Monoclinic Cr2Cu4Al5In3 from first principles

Cr2Cu4Al5In3 was modelled from FeCu2Al4 (I4/mmm) by replacing 37.5% of the Al by In in an ordered pattern, then replacing Fe by Cr.

Method
PBEsol: plane-wave DFT (VASP), gave the structure
PET-OMat-S: machine-learned potential, relaxed for itself
r2SCAN: meta-GGA DFT (GPAW), at the PBEsol geometry

Computing times, on virtual CPUs of a shared AMD EPYC server
Method | k-points | One run
PBEsol (VASP) | 5×5×5 | not given
r2SCAN (GPAW) | 5×5×5 | 11 min on 8 CPUs
v2-sregTM (VASP) | 5×5×5 | not given
PET-OMat-S | n/a | under 1 s on 1 CPU
PBEsol+DMFT (w2dynamics) | 6×6×6 | not given
One run is the wall time to compute the 14-atom cell from scratch, at fixed geometry with those k-points, plus any analysis of its bands, orbitals and charges, which differs between methods. DMFT's k-points and times are for primitive cells, which can have fewer atoms, and one run covers its bands and all the iterations of its loop.

The density of states is a broadened average over interpolated bands, and can be 20% or more from the value at the Fermi level itself. Bulk Cr2Cu4Al5In3 was computed with parallel spins. At its relaxed geometry under PBEsol, one antiparallel start ends about 215 meV per magnetic atom higher, and no other order was tried.

Structure
Monoclinic, C2 (No. 5), with a = 6.065 Å, b = 12.392 Å, c = 6.050 Å, β = 90.7°
Al 2a (0, 0.1366, 0), 2a (0, 0.3737, 0), 2b (0, 0.8775, 1/2), 2a (0, 0.6227, 0), 2b (0, 0.1209, 1/2)
In 2b (0, 0.6250, 1/2), 2a (0, 0.8583, 0), 2b (0, 0.3764, 1/2)
Cr 4c (0.241, 0.2469, 0.256)
Cu 4c (0.229, 0.0139, 0.228), 4c (0.267, 0.4935, 0.229)

Stability
At 0 K, PET-OMat-S finds no imaginary vibration in a supercell of 56 atoms. In PBEsol it is unstable against its elements.

Properties
Formation energy (eV/atom): PBEsol gives 0.085, PET-OMat-S gives 0.085
Spin moment per atom (μB): PBEsol gives 0.42, r2SCAN gives 0.48
Volume per atom (Å³): PBEsol gives 16.24, PET-OMat-S gives 16.88
Bulk modulus (GPa): PET-OMat-S gives 85
Density of states within 0.4 eV of E_F (states/eV per atom): PBEsol gives 0.43, r2SCAN gives 0.33

It has no band gap in PBEsol. Dynamical mean-field theory (PBEsol+DMFT in w2dynamics; U = 4.5 eV and J = 0.7 eV on Cr d) describes the paramagnet at 600 K. Such results depend on U and J. The paramagnet is a bad metal, in which d electrons of Cr scatter too strongly to form quasiparticles, so it has no mass enhancement. It has unscreened d moments of up to 2.9 μB.